Relaxed structures: Na3OCl

In Na3OCl, one Cl atom in 8 was replaced by S or Se. All runs used one cell of 40 atoms, in which the atoms and the lattice relaxed.

Na3OCl (Pm-3m), relaxed in PBEsol (Quantum ESPRESSO):
{"group": "Pm-3m", "cell": {"a": 4.471}, "sites": [["Cl", "1b", 0.5, 0.5, 0.5], ["Na", "3d", 0, 0, 0.5], ["O", "1a", 0, 0, 0]]}

S substituting for Cl in Na3OCl (Pm-3m), 1 in 8, spin-polarized, relaxed in r2SCAN (VASP):
{"group": "Pm-3m", "cell": {"a": 8.918}, "sites": [["Cl", "1b", 0.5, 0.5, 0.5], ["Cl", "3c", 0, 0.5, 0.5], ["Cl", "3d", 0, 0, 0.5], ["Na", "12i", 0, 0.2421, 0.2421], ["Na", "12j", 0.248, 0.248, 0.5], ["O", "8g", 0.2507, 0.2507, 0.2507], ["S", "1a", 0, 0, 0]]}

S substituting for Cl in Na3OCl (Pm-3m), 1 in 8, spin-polarized, relaxed in PBEsol (Quantum ESPRESSO):
{"group": "Pm-3m", "cell": {"a": 8.937}, "sites": [["Cl", "1b", 0.5, 0.5, 0.5], ["Cl", "3c", 0, 0.5, 0.5], ["Cl", "3d", 0, 0, 0.5], ["Na", "12i", 0, 0.2423, 0.2423], ["Na", "12j", 0.2482, 0.2482, 0.5], ["O", "8g", 0.2507, 0.2507, 0.2507], ["S", "1a", 0, 0, 0]]}

Se substituting for Cl in Na3OCl (Pm-3m), 1 in 8, spin-polarized, relaxed in r2SCAN (VASP):
{"group": "Pm-3m", "cell": {"a": 8.941}, "sites": [["Cl", "1b", 0.5, 0.5, 0.5], ["Cl", "3c", 0, 0.5, 0.5], ["Cl", "3d", 0, 0, 0.5], ["Na", "12i", 0, 0.2446, 0.2446], ["Na", "12j", 0.2484, 0.2484, 0.5], ["O", "8g", 0.2512, 0.2512, 0.2512], ["Se", "1a", 0, 0, 0]]}

Se substituting for Cl in Na3OCl (Pm-3m), 1 in 8, spin-polarized, relaxed in PBEsol (Quantum ESPRESSO):
{"group": "Pm-3m", "cell": {"a": 8.958}, "sites": [["Cl", "1b", 0.5, 0.5, 0.5], ["Cl", "3c", 0, 0.5, 0.5], ["Cl", "3d", 0, 0, 0.5], ["Na", "12i", 0, 0.2455, 0.2455], ["Na", "12j", 0.2488, 0.2488, 0.5], ["O", "8g", 0.2512, 0.2512, 0.2512], ["Se", "1a", 0, 0, 0]]}
